In2B2AlSb5 (C2221)

In2B2AlSb5 was built from In2Ga2AlSb5 (Imm2; itself made from GaSb by substitution) by rearranging the Al and Ga atoms into a pattern of space group C2221, then replacing Ga by B.

The geometry is from r2SCAN (VASP, 520 eV cutoff) under symmetry constraints. Single-point runs followed with the hybrid HSE06 (VASP). Values from PBEsol (VASP) follow a separate relaxation.

Computing times, on virtual CPUs of a shared Intel Xeon server
Method | k-points | One run
r2SCAN (VASP) | 3×3×3 | not given
r2SCAN (GPAW) | 3×3×3 | 68 min on 8 CPUs
PBEsol (VASP) | 3×3×3 | not given
HSE06 (VASP) | 2×2×2 | not given
One run is the wall time to compute the 20-atom cell from scratch, at fixed geometry with those k-points, plus any analysis of its bands, orbitals and charges, which differs between methods.

Method | Band gap (eV) | Formation energy (eV/atom) | Volume per atom (Å³)
r2SCAN | 0.00 | 0.187 | 26.62
HSE06 | 0.36 | n/a | n/a
PBEsol | 0.00 | 0.287 | 26.13

It has no band gap in r2SCAN. mBJ in the program VASP has no result, as it failed a test of convergence.

At 0 K, the machine-learned potential PET-OMat-S finds no imaginary vibration in a supercell of 80 atoms. In r2SCAN it is unstable against its elements.

data_In2B2AlSb5
_symmetry_space_group_name_H-M 'C2221'
_symmetry_Int_Tables_number 20
_cell_length_a 5.961
_cell_length_b 30.338
_cell_length_c 5.888
_cell_angle_alpha 90
_cell_angle_beta 90
_cell_angle_gamma 90
loop_
_atom_site_label
_atom_site_fract_x
_atom_site_fract_y
_atom_site_fract_z
Al1 0 0.0471 0.25
B1 0 0.456 0.25
B2 0 0.2516 0.25
In1 0 0.1517 0.75
In2 0 0.6477 0.25
Sb1 0.2296 0.4099 0.0356
Sb2 0.2896 0 0
Sb3 0.2469 0.2097 0.0114

Al has 4 Sb at 2.67 to 2.68 Å; In has 4 Sb at 2.76 to 2.79 Å; B has 4 Sb at 2.33 to 2.45 Å.